Relaxed structures: Na2AuAs

Superlattices of Na2AuAs and Ag2AuAs were built with (001) interfaces. Each has n planes of Na and then n of Ag, and n was varied. Each stands free: its atoms and lattice relaxed, so the two kinds of layer share one in-plane lattice. The two pure crystals are given unstrained, in the same structure.

Na2AuAs (Cmcm), relaxed in PBE (VASP):
{"group": "Cmcm", "cell": {"a": 8.919, "b": 7.101, "c": 5.862}, "sites": [["As", "4c", 0, 0.2095, 0.25], ["Au", "4b", 0, 0.5, 0], ["Na", "8g", 0.1805, 0.1546, 0.75]]}
